Relaxed structures: LuAlSi2O7

In LuAlSi2O7, every Lu atom was replaced by Sc, Y or In. Each began in the structure of LuAlSi2O7, and the atoms and the lattice relaxed within its symmetry.

LuAlSi2O7 (C2), relaxed in r2SCAN+rVV10:
{"group": "C2", "cell": {"a": 6.445, "b": 8.166, "c": 4.545, "beta": 100.6}, "sites": [["Al", "2a", 0, 0.3213, 0], ["Lu", "2a", 0, 0.7154, 0], ["O", "2b", 0, 0.926, 0.5], ["O", "4c", 0.1158, 0.5068, 0.2684], ["O", "4c", 0.1902, 0.1663, 0.2272], ["O", "4c", 0.2221, 0.3482, 0.7942], ["Si", "4c", 0.2223, 0.9974, 0.4163]]}

ScAlSi2O7 (C2), relaxed in r2SCAN+rVV10:
{"group": "C2", "cell": {"a": 6.3, "b": 8.094, "c": 4.57, "beta": 102.06}, "sites": [["Al", "2a", 0, 0.321, 0], ["O", "2b", 0, 0.9361, 0.5], ["O", "4c", 0.1069, 0.5078, 0.269], ["O", "4c", 0.1985, 0.1685, 0.2229], ["O", "4c", 0.2338, 0.3439, 0.8012], ["Sc", "2a", 0, 0.7065, 0], ["Si", "4c", 0.2238, 0.998, 0.4107]]}

YAlSi2O7 (C2), relaxed in r2SCAN:
{"group": "C2", "cell": {"a": 6.526, "b": 8.219, "c": 4.551, "beta": 100.2}, "sites": [["Al", "2a", 0, 0.3214, 0], ["O", "2b", 0, 0.9236, 0.5], ["O", "4c", 0.1196, 0.5056, 0.2689], ["O", "4c", 0.1851, 0.1651, 0.2292], ["O", "4c", 0.2189, 0.3506, 0.793], ["Si", "4c", 0.2209, 0.9972, 0.4178], ["Y", "2a", 0, 0.7181, 0]]}

YAlSi2O7 (C2), relaxed in r2SCAN+rVV10:
{"group": "C2", "cell": {"a": 6.518, "b": 8.185, "c": 4.539, "beta": 100.06}, "sites": [["Al", "2a", 0, 0.3212, 0], ["O", "2b", 0, 0.9225, 0.5], ["O", "4c", 0.1198, 0.5061, 0.2674], ["O", "4c", 0.1852, 0.1653, 0.2293], ["O", "4c", 0.2177, 0.3498, 0.7909], ["Si", "4c", 0.2214, 0.9972, 0.419], ["Y", "2a", 0, 0.7195, 0]]}

AlInSi2O7 (C2), relaxed in r2SCAN+rVV10:
{"group": "C2", "cell": {"a": 6.39, "b": 8.148, "c": 4.585, "beta": 102.57}, "sites": [["Al", "2a", 0, 0.3213, 0], ["In", "2a", 0, 0.7082, 0], ["O", "2b", 0, 0.9342, 0.5], ["O", "4c", 0.1087, 0.5037, 0.2713], ["O", "4c", 0.19, 0.1688, 0.2292], ["O", "4c", 0.2337, 0.3474, 0.8032], ["Si", "4c", 0.2192, 0.9982, 0.4112]]}

ScAlSi2O7 (C2), held on the lattice of LuAlSi2O7, relaxed in r2SCAN:
{"group": "C2", "cell": {"a": 6.452, "b": 8.199, "c": 4.559, "beta": 100.73}, "sites": [["Al", "2a", 0, 0.32, 0], ["O", "2b", 0, 0.9393, 0.5], ["O", "4c", 0.1095, 0.5076, 0.2704], ["O", "4c", 0.1983, 0.167, 0.2229], ["O", "4c", 0.2348, 0.345, 0.8022], ["Sc", "2a", 0, 0.7055, 0], ["Si", "4c", 0.223, 0.998, 0.4123]]}

ScAlSi2O7 (C2), held on the lattice of LuAlSi2O7, relaxed in PBEsol:
{"group": "C2", "cell": {"a": 6.436, "b": 8.218, "c": 4.571, "beta": 100.64}, "sites": [["Al", "2a", 0, 0.3196, 0], ["O", "2b", 0, 0.9422, 0.5], ["O", "4c", 0.1066, 0.5073, 0.2696], ["O", "4c", 0.2022, 0.1677, 0.2207], ["O", "4c", 0.2357, 0.3432, 0.802], ["Sc", "2a", 0, 0.7048, 0], ["Si", "4c", 0.2252, 0.9984, 0.4115]]}

ScAlSi2O7 (C2), held on the lattice of LuAlSi2O7, relaxed in r2SCAN+rVV10:
{"group": "C2", "cell": {"a": 6.445, "b": 8.166, "c": 4.545, "beta": 100.6}, "sites": [["Al", "2a", 0, 0.3199, 0], ["O", "2b", 0, 0.9373, 0.5], ["O", "4c", 0.1096, 0.5081, 0.2695], ["O", "4c", 0.198, 0.1674, 0.2236], ["O", "4c", 0.2338, 0.3445, 0.8012], ["Sc", "2a", 0, 0.7069, 0], ["Si", "4c", 0.2233, 0.9979, 0.4134]]}
